Relaxed structures: Al4P2AsSb

In Al4P2AsSb, every P atom was replaced by N or Bi. Each began in the structure of Al4P2AsSb, and the atoms and the lattice relaxed within its symmetry.

Al4P2AsSb (P-42m), relaxed in rSCAN (VASP):
{"group": "P-42m", "cell": {"a": 5.693, "c": 5.701}, "sites": [["Al", "4n", 0.259, 0.259, 0.268], ["As", "1d", 0.5, 0.5, 0], ["P", "2f", 0, 0.5, 0.5], ["Sb", "1a", 0, 0, 0]]}

Al4N2AsSb (P-42m), relaxed in PBEsol (VASP):
{"group": "P-42m", "cell": {"a": 4.775, "c": 5.831}, "sites": [["Al", "4n", 0.2852, 0.2852, 0.3491], ["As", "1d", 0.5, 0.5, 0], ["N", "2f", 0, 0.5, 0.5], ["Sb", "1a", 0, 0, 0]]}

Al4N2AsSb (P-42m), relaxed in rSCAN (VASP):
{"group": "P-42m", "cell": {"a": 4.78, "c": 5.796}, "sites": [["Al", "4n", 0.2869, 0.2869, 0.35], ["As", "1d", 0.5, 0.5, 0], ["N", "2f", 0, 0.5, 0.5], ["Sb", "1a", 0, 0, 0]]}

Al4Bi2AsSb (P-42m), relaxed in PBEsol (VASP):
{"group": "P-42m", "cell": {"a": 6.123, "c": 6.145}, "sites": [["Al", "4n", 0.2602, 0.2602, 0.2339], ["As", "1d", 0.5, 0.5, 0], ["Bi", "2f", 0, 0.5, 0.5], ["Sb", "1a", 0, 0, 0]]}

Al4Bi2AsSb (P-42m), relaxed in LDA (GPAW):
{"group": "P-42m", "cell": {"a": 6.065, "c": 6.085}, "sites": [["Al", "4n", 0.2598, 0.2598, 0.2338], ["As", "1d", 0.5, 0.5, 0], ["Bi", "2f", 0, 0.5, 0.5], ["Sb", "1a", 0, 0, 0]]}

Al4Bi2AsSb (P-42m), relaxed in rSCAN (VASP):
{"group": "P-42m", "cell": {"a": 6.145, "c": 6.168}, "sites": [["Al", "4n", 0.2602, 0.2602, 0.2331], ["As", "1d", 0.5, 0.5, 0], ["Bi", "2f", 0, 0.5, 0.5], ["Sb", "1a", 0, 0, 0]]}
